Computed properties of Na2AgAsSe4 (I-4)

This crystal was modelled from Na2AgAsS4 (I-4) by replacing S by Se.

How was it computed?
The geometry is from r2SCAN (our DFT code, 500 eV cutoff) under symmetry constraints. Values from the hybrid HSE06 (VASP) and PBEsol (our DFT code) follow a separate relaxation.

Computing times, on virtual CPUs of a shared AMD EPYC server
Method | k-points | One run
r2SCAN (our DFT code) | 5×5×5 | 65 s on 1 CPU
PBEsol (our DFT code) | 5×5×5 | 42 s on 1 CPU
r2SCAN+D3(BJ) (our DFT code) | 5×5×5 | 46 s on 1 CPU
DSH (VASP) | 3×3×3 | not given
HSE06 (VASP) | 3×3×3 | not given
One run is the wall time to compute the 8-atom cell from scratch, at fixed geometry with those k-points, plus any analysis of its bands, orbitals and charges, which differs between methods. One run of DSH (VASP) leaves out the run for its permittivity. Semilocal runs correct the energies, forces and stresses of HSE06 (VASP) for a coarse k-mesh, and a single run's time leaves them out.

The HSE06 k-mesh is coarse, which can put its gap about 0.05 eV off.

Where are the atoms?
The crystal is tetragonal (I-4). Its primitive cell in POSCAR format:
Na2AgAsSe4
1.0
-3.7298 3.7298 3.8148
3.7298 -3.7298 3.8148
3.7298 3.7298 -3.8148
Na Se As Ag
2 4 1 1
Direct
0 0 0
0.25 0.75 0.5
0.4072 0.8805 0.1358
0.1195 0.2552 0.5266
0.7448 0.2714 0.8642
0.7286 0.5928 0.4734
0.75 0.25 0.5
0.5 0.5 0

Ag has 4 Se at 2.66 Å; As has 4 Se at 2.34 Å.

What is known of its stability?
At 0 K, r2SCAN finds a vibration that is very soft or unstable.

What does the calculation predict?
Property | r2SCAN | HSE06 | PBEsol
Band gap (eV) | 1.03 | 1.62 | 0.75
Formation energy (eV/atom) | −0.584 | −0.575 | −0.441
Volume per atom (Å³) | 26.54 | 26.91 | 25.77
Harmonic-mean electron mass (m_e) | 4.145 | 1.105 | n/a
Harmonic-mean hole mass (m_e) | 1.88 | 1.12 | 1.55

In r2SCAN the gap is nearly direct; the valence edge is mainly Se p; the conduction edge is mainly Se p. The hybrid DSH in the program VASP disagrees on the band gap, giving 2.13 eV.